Relaxed structures: V5S8

In V5S8, one S atom in 16 (site 2 of 3) was replaced by B, Cu or Au. All runs used one cell of 26 atoms, in which the atoms and the lattice relaxed.

B substituting for S (site 2 of 3) in V5S8 (C2/m), 1 in 16, spin-polarized, relaxed in PBEsol (doubtful):
26
Lattice="0 -6.4872 0 5.433 0 -5.5333 5.7469 0 5.546" pbc="T T T"
S 4.267 -3.244 -3.697
S 3.904 0 -3.713
V 8.283 -5.087 -2.776
V 8.283 -1.4 -2.776
S 7.099 -3.244 -1.797
B 7.171 0 -1.825
S 4.17 -4.874 -0.97
S 4.17 -1.613 -0.97
S 9.781 -4.842 -0.943
S 9.781 -1.645 -0.943
V 8.326 0 -0.178
V 2.723 -3.244 -0.146
V 5.573 -3.244 -0.014
V 8.425 -3.244 0.221
V 2.826 0 0.202
S 6.95 -4.887 0.945
S 6.95 -1.6 0.945
S 1.35 -4.873 1.01
S 1.35 -1.614 1.01
S 4.114 -3.244 1.809
S 4.414 0 1.839
V 8.435 -4.594 2.751
V 8.435 -1.893 2.751
S 6.89 -3.244 3.73
S 7.272 0 3.728
V 5.734 0 5.526

Cu substituting for S (site 2 of 3) in V5S8 (C2/m), 1 in 16, spin-polarized, relaxed in r2SCAN:
26
Lattice="0 -6.9182 0 5.5363 0 -5.8182 5.8116 0 5.7823" pbc="T T T"
S 4.283 -3.459 -3.89
S 4.11 0 -3.872
S 7.246 -3.459 -1.913
Cu 6.763 0 -1.912
S 9.782 -5.276 -1.022
S 4.176 -5.142 -1.005
S 4.176 -1.777 -1.005
S 9.782 -1.642 -1.022
V 5.65 -3.459 -0.096
V 2.723 -3.459 0.109
V 8.642 -3.459 0.137
V 8.474 0 0.112
V 3 0 0.185
S 7.077 -5.148 0.909
S 7.077 -1.77 0.909
S 1.406 -5.273 1.008
S 1.406 -1.646 1.008
S 4.263 -3.459 1.923
S 4.404 0 1.968
V 8.561 -5.013 2.737
V 8.561 -1.905 2.737
V 2.944 -5.249 2.756
V 2.944 -1.669 2.756
S 7.225 -3.459 3.882
S 7.435 0 3.88
V 5.827 0 5.655

Cu substituting for S (site 2 of 3) in V5S8 (C2/m), 1 in 16, spin-polarized, relaxed in PBEsol:
26
Lattice="0 -6.3618 0 5.5512 0 -5.6892 5.7067 0 5.5392" pbc="T T T"
S 4.329 -3.181 -3.79
S 4.314 0 -3.726
S 7.108 -3.181 -1.955
Cu 6.874 0 -1.925
S 9.712 -4.787 -1.111
S 9.712 -1.575 -1.111
S 4.101 -4.777 -1.013
S 4.101 -1.585 -1.013
V 5.607 -3.181 -0.184
V 8.439 -3.181 0.146
V 8.486 0 0.123
V 2.784 -3.181 0.18
V 2.813 0 0.255
S 6.935 -4.828 0.791
S 6.935 -1.533 0.791
S 1.289 -4.747 0.974
S 1.289 -1.615 0.974
S 4.417 -3.181 1.829
S 4.375 0 1.872
V 2.927 -4.702 2.54
V 8.5 -4.682 2.475
V 2.927 -1.66 2.54
V 8.5 -1.68 2.475
S 7.172 -3.181 3.648
S 7.256 0 3.697
V 5.684 0 5.409

Au substituting for S (site 2 of 3) in V5S8 (C2/m), 1 in 16, spin-polarized, relaxed in r2SCAN:
26
Lattice="0 -6.9502 0 5.5317 0 -5.8605 5.7957 0 5.8134" pbc="T T T"
S 4.291 -3.475 -3.91
S 4.118 0 -3.897
S 7.242 -3.475 -1.924
Au 6.74 0 -1.935
S 9.744 -5.308 -1.035
S 4.172 -5.159 -1.005
S 4.172 -1.791 -1.005
S 9.744 -1.642 -1.035
V 5.651 -3.475 -0.093
V 2.722 -3.475 0.094
V 8.64 -3.475 0.14
V 8.446 0 0.14
V 2.996 0 0.178
S 7.076 -5.155 0.941
S 7.076 -1.795 0.941
S 1.405 -5.283 0.966
S 1.405 -1.667 0.966
S 4.256 -3.475 1.923
S 4.368 0 1.981
V 2.914 -5.248 2.745
V 2.914 -1.702 2.745
V 8.557 -5.031 2.757
V 8.557 -1.919 2.757
S 7.219 -3.475 3.894
S 7.426 0 3.896
V 5.803 0 5.671

Au substituting for S (site 2 of 3) in V5S8 (C2/m), 1 in 16, spin-polarized, relaxed in PBEsol (doubtful: it relaxed to a cell whose proportions differ from the given one's by over 8%):
26
Lattice="0 -6.3942 0 5.5308 0 -5.7184 5.6892 0 5.573" pbc="T T T"
S 4.332 -3.197 -3.818
S 4.316 0 -3.753
S 7.077 -3.197 -1.967
Au 6.753 0 -1.935
S 9.651 -4.818 -1.112
S 9.651 -1.576 -1.112
S 4.121 -4.805 -1.01
S 4.121 -1.589 -1.01
V 5.611 -3.197 -0.164
V 2.794 -3.197 0.165
V 8.417 -3.197 0.157
V 2.81 0 0.242
V 8.436 0 0.161
S 1.289 -4.762 0.931
S 6.919 -4.838 0.855
S 1.289 -1.632 0.931
S 6.919 -1.556 0.855
S 4.404 -3.197 1.843
S 4.331 0 1.894
V 2.891 -4.705 2.532
V 8.5 -4.704 2.508
V 2.891 -1.689 2.532
V 8.5 -1.691 2.508
S 7.171 -3.197 3.671
S 7.246 0 3.718
V 5.657 0 5.425

Au substituting for S (site 2 of 3) in V5S8 (C2/m), 1 in 16, spin-polarized, relaxed in HSE06:
26
Lattice="0 -6.9548 0 5.5781 0 -5.832 5.836 0 5.7773" pbc="T T T"
S 4.292 -3.477 -3.906
S 4.15 0 -3.916
S 7.312 -3.477 -1.921
Au 6.815 0 -1.905
S 9.811 -5.333 -1.033
S 4.183 -5.159 -0.991
S 4.183 -1.795 -0.991
S 9.811 -1.622 -1.033
V 5.674 -3.477 -0.118
V 2.719 -3.477 0.121
V 8.683 -3.477 0.125
V 3.013 0 0.215
V 8.521 0 0.16
S 7.135 -5.164 0.902
S 7.135 -1.79 0.902
S 1.417 -5.308 0.963
S 1.417 -1.646 0.963
S 4.286 -3.477 1.915
S 4.412 0 1.949
V 2.946 -5.251 2.72
V 2.946 -1.704 2.72
V 8.627 -5.041 2.752
V 8.627 -1.913 2.752
S 7.282 -3.477 3.868
S 7.502 0 3.879
V 5.873 0 5.611
